Orthorhombic La2AsTe from first principles

This crystal was derived from La2BiTe (I41/amd) by rearranging the Te and Bi atoms into a pattern of space group Cmme, then replacing Bi by As.

Method
Structure relaxed by r2SCAN in a DFT program. Relaxed separately: the hybrid HSE06 and PBEsol.

Computing times, on virtual CPUs of a shared AMD EPYC server
Method | k-points | One run
r2SCAN | 4×4×4 | 88 s on 2 CPUs
PBEsol | 4×4×4 | 96 s on 1 CPU
HSE06 | 4×4×4 | 1.9 min on 8 CPUs
One run is the wall time to compute the 16-atom cell from scratch, at fixed geometry with those k-points, plus any analysis of its bands, orbitals and charges, which differs between methods.

HSE06 tends to make a metal's bands too wide and its moments too large, so a GGA is often nearer to measurement. The density of states is a broadened average over interpolated bands, and can be 20% or more from the value at the Fermi level itself.

Structure
data_La2AsTe
_symmetry_space_group_name_H-M 'Cmme'
_symmetry_Int_Tables_number 67
_cell_length_a 8.926
_cell_length_b 12.702
_cell_length_c 9.032
_cell_angle_alpha 90
_cell_angle_beta 90
_cell_angle_gamma 90
loop_
_atom_site_label
_atom_site_fract_x
_atom_site_fract_y
_atom_site_fract_z
Te1 0 0.25 0.7492
Te2 0.25 0 0.5
As1 0.25 0 0
La1 0 0.0122 0.2286
La2 0.25 0.25 0.5
La3 0.25 0.25 0
As2 0 0.25 0.2508

Stability
At 0 K, PBEsol finds no imaginary vibration at the zone centre.

Properties
Formation energy (eV/atom): r2SCAN gives −1.878, HSE06 gives −1.858, PBEsol gives −1.604
Volume per atom (Å³): r2SCAN gives 32.00, HSE06 gives 31.58, PBEsol gives 30.59
Bulk modulus (GPa): r2SCAN gives 63, PBEsol gives 66
Density of states within 0.4 eV of E_F (states/eV per atom): r2SCAN gives 0.45, HSE06 gives 0.35, PBEsol gives 0.45
Shear modulus (GPa): r2SCAN gives 35, PBEsol gives 35
Debye temperature from elasticity (K): r2SCAN gives 247, PBEsol gives 245

It has no band gap in r2SCAN. It has none in HSE06 either.